Computed properties of MgHg2STe2 (I-4m2)

This crystal was built from MgCd2STe2 (I-4m2; itself made from CdTe by substitution) by replacing Cd by Hg.

The DFT code relaxed the cell in PBE, with the DFT code's soft PAW datasets, plane waves to 420 eV, Gaussian smearing of 0.02 eV. That geometry also served for the hybrid HSE06. A copy was also relaxed with the machine-learned potential PET-MAD-S 1.6+D3(BJ).

Computing times, on virtual CPUs of a shared Intel Xeon (Granite Rapids) server
Method | k-points | One run
PBE | 6×6×6 | 1.6 min on 1 CPU
HSE06 | 3×3×3 | 3.3 min on 1 CPU
PET-MAD-S 1.6+D3(BJ) | n/a | under 1 s on 1 CPU
One run is the wall time to compute the 6-atom cell from scratch, at fixed geometry with those k-points, plus any analysis of its bands, orbitals and charges, which differs between methods.

Spin-orbit coupling is left out of the properties listed below, though the crystal holds Hg and Te. The formation energy's elemental references include the S8 molecule.

data_MgHg2STe2
_symmetry_space_group_name_H-M 'I-4m2'
_symmetry_Int_Tables_number 119
_cell_length_a 4.537
_cell_length_b 4.537
_cell_length_c 18.97
_cell_angle_alpha 90
_cell_angle_beta 90
_cell_angle_gamma 90
loop_
_atom_site_label
_atom_site_fract_x
_atom_site_fract_y
_atom_site_fract_z
Mg1 0 0 0
S1 0 0.5 0.25
Hg1 0 0 0.3226
Te1 0.5 0 0.0865

Mg has 4 Te at 2.80 Å; Hg has 2 S at 2.65 and 2 Te at 2.85 Å.

Property | Method and value
Band gap (eV) | PBE gives 0.16, HSE06 gives 0.91
Formation energy (eV/atom) | PBE gives −0.368, PET-MAD-S 1.6+D3(BJ) gives −0.479
Volume per atom (Å³) | PBE gives 32.53, PET-MAD-S 1.6+D3(BJ) gives 31.02
Bulk modulus (GPa) | PBE gives 38, PET-MAD-S 1.6+D3(BJ) gives 43
Shear modulus (GPa) | PBE gives 12, PET-MAD-S 1.6+D3(BJ) gives 7
Highest TO phonon at Γ (cm⁻¹) | PBE gives 264, PET-MAD-S 1.6+D3(BJ) gives 281

The PBE gap is so narrow that the bands may be crossed or inverted.

At 0 K, PBE finds no imaginary vibration at the zone centre.